Crystal record: Co4AuSn5 (P4/mmm)

Co4AuSn5 was built from Co4AuGa5 (P4/mmm) by replacing Ga by Sn.

How was it computed?
Structure relaxed by r2SCAN in the program VASP. Relaxed separately: PBEsol (VASP) and the machine-learned potential SevenNet-l3i5.

Computing times, on virtual CPUs of a shared Intel Xeon server
Method | k-points | One run
r2SCAN (VASP) | 11×11×2 | not given
PBEsol (VASP) | 11×11×2 | not given
MS-PBEl (VASP) | 11×11×2 | not given
LAK (VASP) | 11×11×2 | not given
SevenNet-l3i5 | n/a | under 1 s on 1 CPU
PBEsol+DMFT (w2dynamics) | 12×12×2 | 14 min on 8 CPUs
One run is the wall time to compute the 10-atom cell from scratch, at fixed geometry with those k-points, plus any analysis of its bands, orbitals and charges, which differs between methods. DMFT's k-points and times are for primitive cells, which can have fewer atoms, and one run covers its bands and all the iterations of its loop.

A machine-learned potential finds that this structure, once disturbed, distorts and gains at least 73 meV per atom. r2SCAN tends to overstate a metal's moments. Optical values are for the mean permittivity over polarisations, from direct transitions, broadened by 0.1 eV or more, and lack excitons, local fields and phonons. They have a k-mesh of their own (16×16×4), which can leave them a few per cent off. Free electrons have Gaussian fillings of 0.2 eV here, and an assumed damping of 0.1 eV. In tests on known metals, the reflectance of orange or red light was typically 5 points off, but up to 30 in coloured ones such as copper and gold. The spins were started parallel, and another order may lie lower.

Where are the atoms?
{"space_group": "P4/mmm (No. 123)", "abc_angstrom": [3.124, 3.124, 17.276], "angles": [90, 90, 90], "sites": [["Co", "2g", 0, 0, 0.2321], ["Co", "2g", 0, 0, 0.4105], ["Sn", "1d", 0.5, 0.5, 0.5], ["Sn", "2h", 0.5, 0.5, 0.13], ["Sn", "2h", 0.5, 0.5, 0.3173], ["Au", "1a", 0, 0, 0]]}

What does the calculation predict?
Property | Method and value
Formation energy (eV/atom) | r2SCAN gives 0.265, PBEsol gives 0.086, SevenNet-l3i5 gives 0.096
Spin moment per atom (μB) | r2SCAN gives 0.39, PBEsol gives 0.21
Volume per atom (Å³) | r2SCAN gives 16.85, PBEsol gives 16.27, SevenNet-l3i5 gives 17.04
Reflectance at 589 nm (%) | r2SCAN gives 60.0, PBEsol gives 55.3
Refractive index at 589 nm | r2SCAN gives 3.10, PBEsol gives 2.72

It has no band gap in r2SCAN. Dynamical mean-field theory (PBEsol+DMFT in w2dynamics; U = 7.3 eV and J = 0.88 eV on Co d) describes the paramagnet at 600 K. Such results depend on U and J. The paramagnet is a Fermi liquid. It has a mass enhancement of 1.6 and no large unscreened d moment.

What is known of its stability?
At 0 K, SevenNet-l3i5 finds it unstable, with imaginary vibration at the zone centre (down to 38i cm⁻¹). In r2SCAN it is unstable against its elements.